Relaxed structures: CsK2Sb

Hydrostatic pressure was applied to CsK2Sb. The atoms and the lattice relaxed at each pressure.

CsK2Sb (Fm-3m), relaxed in PBEsol (VASP):
{"group": "Fm-3m", "cell": {"a": 8.554}, "sites": [["Cs", "4b", 0, 0, 0.5], ["K", "8c", 0.25, 0.25, 0.25], ["Sb", "4a", 0, 0, 0]]}

CsK2Sb (Fm-3m), at 1.5 GPa, relaxed in PBEsol (VASP):
{"group": "Fm-3m", "cell": {"a": 8.308}, "sites": [["Cs", "4b", 0, 0, 0.5], ["K", "8c", 0.25, 0.25, 0.25], ["Sb", "4a", 0, 0, 0]]}

CsK2Sb (Fm-3m), at 3 GPa, relaxed in PBEsol (VASP):
{"group": "Fm-3m", "cell": {"a": 8.134}, "sites": [["Cs", "4b", 0, 0, 0.5], ["K", "8c", 0.25, 0.25, 0.25], ["Sb", "4a", 0, 0, 0]]}

CsK2Sb (Fm-3m), at 4.5 GPa, relaxed in PBEsol (VASP):
{"group": "Fm-3m", "cell": {"a": 7.998}, "sites": [["Cs", "4b", 0, 0, 0.5], ["K", "8c", 0.25, 0.25, 0.25], ["Sb", "4a", 0, 0, 0]]}

CsK2Sb (Fm-3m), at 6 GPa, relaxed in PBEsol (VASP):
{"group": "Fm-3m", "cell": {"a": 7.886}, "sites": [["Cs", "4b", 0, 0, 0.5], ["K", "8c", 0.25, 0.25, 0.25], ["Sb", "4a", 0, 0, 0]]}
